Relaxed structures: Ag2CuSiS4

In Ag2CuSiS4, every Si atom was replaced by Ge or Sn. Each began in the structure of Ag2CuSiS4, and the atoms and the lattice relaxed within its symmetry.

Ag2CuSiS4 (I-4), relaxed in vdW-DF3-opt2 (Quantum ESPRESSO):
{"group": "I-4", "cell": {"a": 5.567, "c": 10.324}, "sites": [["Ag", "2a", 0, 0, 0], ["Ag", "2d", 0, 0.5, 0.75], ["Cu", "2b", 0, 0, 0.5], ["S", "8g", 0.2043, 0.2609, 0.3712], ["Si", "2c", 0, 0.5, 0.25]]}

Ag2CuSiS4 (I-4), relaxed in LDA (GPAW):
{"group": "I-4", "cell": {"a": 5.437, "c": 10.24}, "sites": [["Ag", "2a", 0, 0, 0], ["Ag", "2d", 0, 0.5, 0.75], ["Cu", "2b", 0, 0, 0.5], ["S", "8g", 0.2088, 0.2588, 0.3719], ["Si", "2c", 0, 0.5, 0.25]]}

Ag2CuSiS4 (I-4), relaxed in r2SCAN+SOC (our DFT code):
{"group": "I-4", "cell": {"a": 5.585, "c": 10.314}, "sites": [["Ag", "2a", 0, 0, 0], ["Ag", "2d", 0, 0.5, 0.75], ["Cu", "2b", 0, 0, 0.5], ["S", "8g", 0.2015, 0.2625, 0.3704], ["Si", "2c", 0, 0.5, 0.25]]}

Ag2CuSiS4 (I-4), relaxed in HSE12s (our DFT code):
{"group": "I-4", "cell": {"a": 5.597, "c": 10.459}, "sites": [["Ag", "2a", 0, 0, 0], ["Ag", "2d", 0, 0.5, 0.75], ["Cu", "2b", 0, 0, 0.5], ["S", "8g", 0.2013, 0.2661, 0.3681], ["Si", "2c", 0, 0.5, 0.25]]}

Ag2CuGeS4 (I-4), relaxed in PBEsol (our DFT code):
{"group": "I-4", "cell": {"a": 5.544, "c": 10.475}, "sites": [["Ag", "2a", 0, 0, 0], ["Ag", "2d", 0, 0.5, 0.75], ["Cu", "2b", 0, 0, 0.5], ["Ge", "2c", 0, 0.5, 0.25], ["S", "8g", 0.2154, 0.2508, 0.376]]}

Ag2CuGeS4 (I-4), relaxed in r2SCAN+SOC (our DFT code):
{"group": "I-4", "cell": {"a": 5.632, "c": 10.458}, "sites": [["Ag", "2a", 0, 0, 0], ["Ag", "2d", 0, 0.5, 0.75], ["Cu", "2b", 0, 0, 0.5], ["Ge", "2c", 0, 0.5, 0.25], ["S", "8g", 0.2099, 0.254, 0.3748]]}

Ag2CuGeS4 (I-4), relaxed in HSE12s (our DFT code):
{"group": "I-4", "cell": {"a": 5.655, "c": 10.539}, "sites": [["Ag", "2a", 0, 0, 0], ["Ag", "2d", 0, 0.5, 0.75], ["Cu", "2b", 0, 0, 0.5], ["Ge", "2c", 0, 0.5, 0.25], ["S", "8g", 0.2092, 0.2583, 0.3727]]}

Ag2CuGeS4 (I-4), relaxed in HSE06 (our DFT code):
{"group": "I-4", "cell": {"a": 5.648, "c": 10.532}, "sites": [["Ag", "2a", 0, 0, 0], ["Ag", "2d", 0, 0.5, 0.75], ["Cu", "2b", 0, 0, 0.5], ["Ge", "2c", 0, 0.5, 0.25], ["S", "8g", 0.21, 0.2566, 0.3735]]}

Ag2CuGeS4 (I-4), relaxed in LDA (CP2K):
{"group": "I-4", "cell": {"a": 5.492, "c": 10.395}, "sites": [["Ag", "2a", 0, 0, 0], ["Ag", "2d", 0, 0.5, 0.75], ["Cu", "2b", 0, 0, 0.5], ["Ge", "2c", 0, 0.5, 0.25], ["S", "8g", 0.2152, 0.2516, 0.3756]]}

Ag2CuSnS4 (I-4), relaxed in vdW-DF3-opt2 (Quantum ESPRESSO):
{"group": "I-4", "cell": {"a": 5.681, "c": 10.937}, "sites": [["Ag", "2a", 0, 0, 0], ["Ag", "2d", 0, 0.5, 0.75], ["Cu", "2b", 0, 0, 0.5], ["S", "8g", 0.2283, 0.2359, 0.3824], ["Sn", "2c", 0, 0.5, 0.25]]}

Ag2CuSnS4 (I-4), relaxed in LDA (GPAW):
{"group": "I-4", "cell": {"a": 5.547, "c": 10.801}, "sites": [["Ag", "2a", 0, 0, 0], ["Ag", "2d", 0, 0.5, 0.75], ["Cu", "2b", 0, 0, 0.5], ["S", "8g", 0.2318, 0.235, 0.3826], ["Sn", "2c", 0, 0.5, 0.25]]}

Ag2CuSnS4 (I-4), relaxed in r2SCAN+SOC (our DFT code):
{"group": "I-4", "cell": {"a": 5.705, "c": 10.894}, "sites": [["Ag", "2a", 0, 0, 0], ["Ag", "2d", 0, 0.5, 0.75], ["Cu", "2b", 0, 0, 0.5], ["S", "8g", 0.2246, 0.2386, 0.3812], ["Sn", "2c", 0, 0.5, 0.25]]}

Ag2CuSnS4 (I-4), relaxed in HSE12s (our DFT code):
{"group": "I-4", "cell": {"a": 5.736, "c": 10.925}, "sites": [["Ag", "2a", 0, 0, 0], ["Ag", "2d", 0, 0.5, 0.75], ["Cu", "2b", 0, 0, 0.5], ["S", "8g", 0.2232, 0.2436, 0.379], ["Sn", "2c", 0, 0.5, 0.25]]}

Ag2CuGeS4 (I-4), held on the lattice of Ag2CuSiS4, relaxed in r2SCAN (our DFT code):
{"group": "I-4", "cell": {"a": 5.588, "c": 10.311}, "sites": [["Ag", "2a", 0, 0, 0], ["Ag", "2d", 0, 0.5, 0.75], ["Cu", "2b", 0, 0, 0.5], ["Ge", "2c", 0, 0.5, 0.25], ["S", "8g", 0.2108, 0.2534, 0.3752]]}

Ag2CuGeS4 (I-4), held on the lattice of Ag2CuSiS4, relaxed in PBEsol (our DFT code):
{"group": "I-4", "cell": {"a": 5.5, "c": 10.307}, "sites": [["Ag", "2a", 0, 0, 0], ["Ag", "2d", 0, 0.5, 0.75], ["Cu", "2b", 0, 0, 0.5], ["Ge", "2c", 0, 0.5, 0.25], ["S", "8g", 0.2162, 0.2503, 0.3763]]}

Ag2CuGeS4 (I-4), held on the lattice of Ag2CuSiS4, relaxed in r2SCAN+SOC (our DFT code):
{"group": "I-4", "cell": {"a": 5.585, "c": 10.314}, "sites": [["Ag", "2a", 0, 0, 0], ["Ag", "2d", 0, 0.5, 0.75], ["Cu", "2b", 0, 0, 0.5], ["Ge", "2c", 0, 0.5, 0.25], ["S", "8g", 0.211, 0.2533, 0.3752]]}

Ag2CuGeS4 (I-4), held on the lattice of Ag2CuSiS4, relaxed in HSE12s (our DFT code):
{"group": "I-4", "cell": {"a": 5.597, "c": 10.459}, "sites": [["Ag", "2a", 0, 0, 0], ["Ag", "2d", 0, 0.5, 0.75], ["Cu", "2b", 0, 0, 0.5], ["Ge", "2c", 0, 0.5, 0.25], ["S", "8g", 0.2102, 0.2571, 0.3731]]}

Ag2CuGeS4 (I-4), held on the lattice of Ag2CuSiS4, relaxed in HSE06 (our DFT code):
{"group": "I-4", "cell": {"a": 5.592, "c": 10.433}, "sites": [["Ag", "2a", 0, 0, 0], ["Ag", "2d", 0, 0.5, 0.75], ["Cu", "2b", 0, 0, 0.5], ["Ge", "2c", 0, 0.5, 0.25], ["S", "8g", 0.2111, 0.2556, 0.3739]]}

Ag2CuGeS4 (I-4), held on the lattice of Ag2CuSiS4, relaxed in LDA (CP2K):
{"group": "I-4", "cell": {"a": 5.451, "c": 10.236}, "sites": [["Ag", "2a", 0, 0, 0], ["Ag", "2d", 0, 0.5, 0.75], ["Cu", "2b", 0, 0, 0.5], ["Ge", "2c", 0, 0.5, 0.25], ["S", "8g", 0.2158, 0.2512, 0.3759]]}
